Relaxed structures: Zn5S2Se2Te

In Zn5S2Se2Te, every Zn atom was replaced by Cd or Hg. Each began in the structure of Zn5S2Se2Te, and the atoms and the lattice relaxed within its symmetry.

Zn5S2Se2Te (I-4m2), relaxed in r2SCAN:
{"group": "I-4m2", "cell": {"a": 4.006, "c": 28.023}, "sites": [["S", "4f", 0, 0.5, 0.5451], ["Se", "4f", 0, 0.5, 0.1408], ["Te", "2d", 0, 0.5, 0.75], ["Zn", "2a", 0, 0, 0], ["Zn", "4e", 0, 0, 0.1914], ["Zn", "4e", 0, 0, 0.4098]]}

Zn5S2Se2Te (I-4m2), relaxed in r2SCAN+D3(BJ):
{"group": "I-4m2", "cell": {"a": 3.986, "c": 27.852}, "sites": [["S", "4f", 0, 0.5, 0.545], ["Se", "4f", 0, 0.5, 0.1407], ["Te", "2d", 0, 0.5, 0.75], ["Zn", "2a", 0, 0, 0], ["Zn", "4e", 0, 0, 0.1913], ["Zn", "4e", 0, 0, 0.4099]]}

Zn5S2Se2Te (I-4m2), relaxed in HSE06:
{"group": "I-4m2", "cell": {"a": 4.027, "c": 28.239}, "sites": [["S", "4f", 0, 0.5, 0.5452], ["Se", "4f", 0, 0.5, 0.141], ["Te", "2d", 0, 0.5, 0.75], ["Zn", "2a", 0, 0, 0], ["Zn", "4e", 0, 0, 0.1915], ["Zn", "4e", 0, 0, 0.4096]]}

Cd5S2Se2Te (I-4m2), relaxed in r2SCAN:
{"group": "I-4m2", "cell": {"a": 4.346, "c": 30.252}, "sites": [["Cd", "2a", 0, 0, 0], ["Cd", "4e", 0, 0, 0.1917], ["Cd", "4e", 0, 0, 0.4096], ["S", "4f", 0, 0.5, 0.5451], ["Se", "4f", 0, 0.5, 0.1409], ["Te", "2d", 0, 0.5, 0.75]]}

Cd5S2Se2Te (I-4m2), relaxed in r2SCAN+D3(BJ):
{"group": "I-4m2", "cell": {"a": 4.325, "c": 30.041}, "sites": [["Cd", "2a", 0, 0, 0], ["Cd", "4e", 0, 0, 0.1916], ["Cd", "4e", 0, 0, 0.4097], ["S", "4f", 0, 0.5, 0.5451], ["Se", "4f", 0, 0.5, 0.1408], ["Te", "2d", 0, 0.5, 0.75]]}

Cd5S2Se2Te (I-4m2), relaxed in HSE06:
{"group": "I-4m2", "cell": {"a": 4.342, "c": 30.424}, "sites": [["Cd", "2a", 0, 0, 0], ["Cd", "4e", 0, 0, 0.1919], ["Cd", "4e", 0, 0, 0.4092], ["S", "4f", 0, 0.5, 0.5453], ["Se", "4f", 0, 0.5, 0.1412], ["Te", "2d", 0, 0.5, 0.75]]}

Hg5S2Se2Te (I-4m2), relaxed in r2SCAN:
{"group": "I-4m2", "cell": {"a": 4.38, "c": 30.43}, "sites": [["Hg", "2a", 0, 0, 0], ["Hg", "4e", 0, 0, 0.1922], ["Hg", "4e", 0, 0, 0.4094], ["S", "4f", 0, 0.5, 0.5453], ["Se", "4f", 0, 0.5, 0.1413], ["Te", "2d", 0, 0.5, 0.75]]}

Hg5S2Se2Te (I-4m2), relaxed in PBEsol:
{"group": "I-4m2", "cell": {"a": 4.335, "c": 30.263}, "sites": [["Hg", "2a", 0, 0, 0], ["Hg", "4e", 0, 0, 0.1923], ["Hg", "4e", 0, 0, 0.4094], ["S", "4f", 0, 0.5, 0.5453], ["Se", "4f", 0, 0.5, 0.1414], ["Te", "2d", 0, 0.5, 0.75]]}

Hg5S2Se2Te (I-4m2), relaxed in HSE06:
{"group": "I-4m2", "cell": {"a": 4.36, "c": 30.626}, "sites": [["Hg", "2a", 0, 0, 0], ["Hg", "4e", 0, 0, 0.1925], ["Hg", "4e", 0, 0, 0.4089], ["S", "4f", 0, 0.5, 0.5455], ["Se", "4f", 0, 0.5, 0.1417], ["Te", "2d", 0, 0.5, 0.75]]}
